Relaxed structures: AcCd2BiO6

In AcCd2BiO6, one O atom in 18 (site 1 of 2) was replaced by N or Cl. All runs used one cell of 30 atoms, in which the atoms and the lattice relaxed.

N substituting for O (site 1 of 2) in AcCd2BiO6 (R3), 1 in 18, spin-polarized, relaxed in r2SCAN:
30
Lattice="-5.8774 -0.0102 0.0212 2.9476 5.0624 -0.0193 0.0566 0.0267 -15.4483" pbc="T T T"
Bi -2.865 5.078 -15.442
O -0.993 4.949 -14.451
O -0.749 1.707 -14.44
O 1.983 3.544 -14.438
Cd -2.856 1.702 -13.588
Ac 0.083 3.408 -12.645
O -1.93 0.418 -11.753
O -4.457 1.585 -11.727
O -2.135 3.191 -11.652
Cd 0.057 0.07 -10.847
Bi -2.849 1.727 -10.297
N -3.917 0.126 -9.265
O -0.99 1.547 -9.276
O -3.679 3.391 -9.264
Cd 0.057 3.353 -8.482
Ac 2.891 5.044 -7.442
O 0.902 2.069 -6.588
O 0.659 4.831 -6.553
O -1.632 3.238 -6.523
Cd -2.97 1.691 -5.695
Bi -0.023 3.367 -5.154
O -1.044 1.816 -4.124
O 1.845 3.246 -4.145
O -0.833 5.037 -4.126
Cd 2.94 5.055 -3.297
Ac -2.946 1.672 -2.317
O 0.705 1.441 -1.408
O -2.028 3.725 -1.411
O 1.342 4.939 -1.411
Cd 0.005 3.374 -0.595

N substituting for O (site 1 of 2) in AcCd2BiO6 (R3), 1 in 18, spin-polarized, relaxed in PBEsol:
30
Lattice="-5.8384 -0.0087 0.0233 2.9267 5.0461 -0.0158 0.0618 0.0127 -15.4068" pbc="T T T"
Bi -5.765 0.005 -15.368
O -0.731 1.703 -14.377
O 1.96 3.517 -14.378
O -0.965 4.906 -14.384
Cd -2.828 1.683 -13.552
Ac 0.089 3.387 -12.607
O -1.876 0.383 -11.703
O -4.428 1.545 -11.722
O -2.129 3.147 -11.634
Cd -5.749 0.031 -10.769
Bi -2.839 1.688 -10.257
N -3.957 0.105 -9.265
O -0.98 1.527 -9.228
O -3.664 3.381 -9.234
Cd 0.038 3.363 -8.483
Ac 2.884 5.033 -7.437
O 0.895 2.059 -6.575
O 0.657 4.823 -6.556
O -1.632 3.235 -6.507
Cd -2.948 1.685 -5.69
Bi -0.019 3.358 -5.14
O -1.043 1.806 -4.1
O 1.849 3.236 -4.122
O -0.821 5.038 -4.106
Cd 2.925 5.042 -3.281
Ac -2.919 1.674 -2.333
O 0.72 1.443 -1.397
O -2.014 3.706 -1.399
O 1.324 4.938 -1.4
Cd 0.011 3.364 -0.586

N substituting for O (site 1 of 2) in AcCd2BiO6 (R3), 1 in 18, spin-polarized, relaxed in r2SCAN+D3(BJ):
30
Lattice="-5.8627 -0.0103 0.0215 2.9403 5.0512 -0.0194 0.0576 0.0265 -15.3513" pbc="T T T"
Bi -5.796 0.016 -15.321
O -0.986 4.937 -14.357
O -0.746 1.706 -14.347
O 1.977 3.536 -14.346
Cd -2.848 1.699 -13.504
Ac 0.084 3.4 -12.551
O -1.918 0.419 -11.68
O -4.445 1.568 -11.658
O -2.139 3.181 -11.587
Cd 0.058 0.066 -10.776
Bi -2.843 1.721 -10.227
N -3.915 0.127 -9.204
O -0.986 1.542 -9.215
O -3.671 3.388 -9.206
Cd 0.055 3.348 -8.432
Ac 2.886 5.035 -7.383
O 0.907 2.069 -6.552
O -1.622 3.222 -6.494
O 0.649 4.822 -6.524
Cd -2.959 1.687 -5.66
Bi -0.021 3.359 -5.121
O -1.042 1.81 -4.1
O 1.844 3.242 -4.119
O -0.831 5.028 -4.102
Cd 2.934 5.045 -3.278
Ac -2.937 1.67 -2.293
O 0.699 1.44 -1.403
O -2.017 3.721 -1.405
O 1.342 4.923 -1.406
Cd 0.007 3.367 -0.589

Cl substituting for O (site 1 of 2) in AcCd2BiO6 (R3), 1 in 18, spin-polarized, relaxed in r2SCAN:
30
Lattice="-5.9041 -0.0854 0.0783 3.0256 5.1911 -0.1672 0.2079 0.3941 -15.7276" pbc="T T T"
O 2.192 4.076 -14.91
O -0.791 5.492 -14.887
O -0.579 2.19 -14.811
Cd -2.693 2.159 -13.966
Ac 0.292 3.968 -13.088
O -1.776 0.893 -12.21
O -1.959 3.772 -12.095
O -4.317 2.088 -11.985
Cd 0.207 0.625 -11.315
Bi -2.57 2.307 -10.684
O -0.717 1.623 -9.497
Cl -0.692 5.239 -9.518
O -3.622 3.612 -9.327
Cd 0.359 3.173 -8.449
Ac 2.915 5.176 -7.602
O 0.94 2.042 -6.57
O -1.615 3.271 -6.593
O 0.751 4.849 -6.611
Cd -2.918 1.674 -5.698
Bi -0.007 3.432 -5.197
O -1.054 1.863 -4.172
O 1.87 3.331 -4.202
O -0.791 5.136 -4.219
Cd 2.998 5.201 -3.476
Ac -2.971 1.727 -2.316
O 1.387 5.099 -1.576
O 0.694 1.501 -1.493
O -1.999 3.816 -1.519
Cd 0.06 3.5 -0.759
Bi -0.005 0.073 -0.042

Cl substituting for O (site 1 of 2) in AcCd2BiO6 (R3), 1 in 18, spin-polarized, relaxed in PBEsol:
30
Lattice="-5.8804 -0.0849 0.0785 3.0135 5.167 -0.16 0.2082 0.3708 -15.6968" pbc="T T T"
O 2.176 4.028 -14.859
O -0.571 2.168 -14.765
O -0.773 5.437 -14.842
Cd -2.678 2.122 -13.94
Ac 0.294 3.923 -13.082
O -1.768 0.854 -12.181
O -1.922 3.743 -12.051
O -4.302 2.071 -11.96
Cd 0.218 0.605 -11.298
Bi -2.554 2.268 -10.654
O -0.711 1.583 -9.47
Cl -0.691 5.208 -9.476
O -3.591 3.563 -9.277
Cd 0.359 3.144 -8.44
Ac 2.896 5.15 -7.598
O 0.926 2.02 -6.559
O -1.623 3.265 -6.582
O 0.751 4.835 -6.597
Cd -2.91 1.671 -5.697
Bi -0.014 3.419 -5.184
O -1.069 1.85 -4.151
O 1.868 3.312 -4.184
O -0.793 5.126 -4.195
Cd 2.981 5.177 -3.467
Ac -2.961 1.716 -2.336
O 1.37 5.08 -1.568
O 0.7 1.497 -1.492
O -1.994 3.783 -1.514
Cd 0.059 3.481 -0.761
Bi -0.004 0.07 -0.04

Cl substituting for O (site 1 of 2) in AcCd2BiO6 (R3), 1 in 18, spin-polarized, relaxed in r2SCAN+D3(BJ):
30
Lattice="-5.8902 -0.0835 0.0751 3.017 5.1775 -0.1645 0.2001 0.3925 -15.6219" pbc="T T T"
O 2.175 4.062 -14.808
O -0.796 5.478 -14.784
O -0.588 2.188 -14.711
Cd -2.698 2.153 -13.875
Ac 0.284 3.954 -12.984
O -1.775 0.892 -12.131
O -1.971 3.757 -12.024
O -4.313 2.07 -11.905
Cd 0.196 0.612 -11.234
Bi -2.571 2.299 -10.607
Cl -0.697 5.225 -9.465
O -0.724 1.616 -9.423
O -3.627 3.627 -9.285
Cd 0.354 3.17 -8.394
Ac 2.909 5.166 -7.541
O -1.605 3.257 -6.561
O 0.742 4.838 -6.574
O 0.943 2.039 -6.526
Cd -2.909 1.671 -5.66
Bi -0.007 3.424 -5.158
O 1.867 3.325 -4.172
O -0.791 5.128 -4.193
O -1.054 1.859 -4.142
Cd 2.989 5.188 -3.453
Ac -2.965 1.725 -2.288
O 1.383 5.081 -1.569
O 0.685 1.498 -1.487
O -1.992 3.813 -1.514
Cd 0.057 3.492 -0.752
Bi -0.006 0.073 -0.036
